ZnPdP (F-43m)

This crystal was modelled from CuPdP (F-43m) by replacing Cu by Zn.

Method
We optimised the atoms and lattice with plane-wave r2SCAN in our DFT code, keeping the symmetry. For comparison we relaxed it with the hybrid HSE06 (our DFT code).

Computing times, on virtual CPUs of a shared Intel Xeon server
Method | k-points | One run
r2SCAN (our DFT code) | 11×11×11 | 43 s on 1 CPU
rMS-RPBEl (VASP) | 11×11×11 | not given
SCAN (GPAW) | 11×11×11 | not given
HSE06 (our DFT code) | 9×9×9 | 70 s on 2 CPUs
HSE12s (our DFT code) | 9×9×9 | 75 s on 2 CPUs
RPA@r2SCAN (VASP) | n/a | not given
One run is the wall time to compute the 3-atom cell from scratch, at fixed geometry with those k-points, plus any analysis of its bands, orbitals and charges, which differs between methods. The RPA's time for a cell covers about twenty starts of its program, on the primitive cell and several k-meshes, which count as one run.

A machine-learned potential finds that this structure, once disturbed, distorts and gains at least 7 meV per atom. The formation energy's elemental references include orthorhombic P. The plasma energy is the unscreened one, from the bands' slopes on the Fermi surface, which was sampled on a fine grid of its own, and not on the k-mesh. It is not the plasmon's energy, which is shifted by transitions between bands. Among metals that have been measured, Drude fits to optical data mostly come within 10% of such values for simple and noble metals. They are up to about 40% lower for transition metals and their compounds, and lower still for strongly correlated ones. The product ρλ of resistivity and mean free path follows from the Fermi surface alone, which was sampled on a fine grid of its own, and not on the k-mesh. It assumes one mean free path λ for all electrons, and gives neither ρ nor λ by itself. The smaller it is, the less resistivity a thin film's or wire's surfaces add. As a guide to real films it is rough: among metals that have been measured, fits to resistivity against thickness match it for some, and are larger for most, at times tenfold. HSE06 tends to make a metal's bands too wide and its moments too large, so a GGA is often nearer to measurement.

Properties
Property | r2SCAN | HSE06
Formation energy (eV/atom) | −0.246 | −0.301
Volume per atom (Å³) | 15.72 | 15.81
Drude plasma energy (mean over directions), in eV | 6.36 | n/a
Resistivity times mean free path, ρλ (mean over directions), in 10⁻¹⁶ Ω m² | 9.36 | n/a

It has no band gap in r2SCAN, and the states at the Fermi level are mainly P p and Pd d. It has none in HSE06 or HSE12s either.

Stability
At 0 K, PBEsol in our DFT code finds no imaginary vibration at the zone centre, though the machine-learned potential MACE-MPA-0 finds it unstable, with imaginary vibration in a supercell of 24 atoms (down to 32i cm⁻¹). The RPA's numerical error is about 5 meV per atom in a crystal with a clear gap and 15 in one without, or at times three times that, so it doesn't resolve smaller differences. In RPA@r2SCAN (VASP), at the r2SCAN geometry, this crystal's formation energy from the elements is −0.186 eV/atom.

Structure
Cubic, F-43m (No. 216), with a = 5.735 Å
P 4c (1/4, 1/4, 1/4)
Zn 4b (0, 0, 1/2)
Pd 4a (0, 0, 0)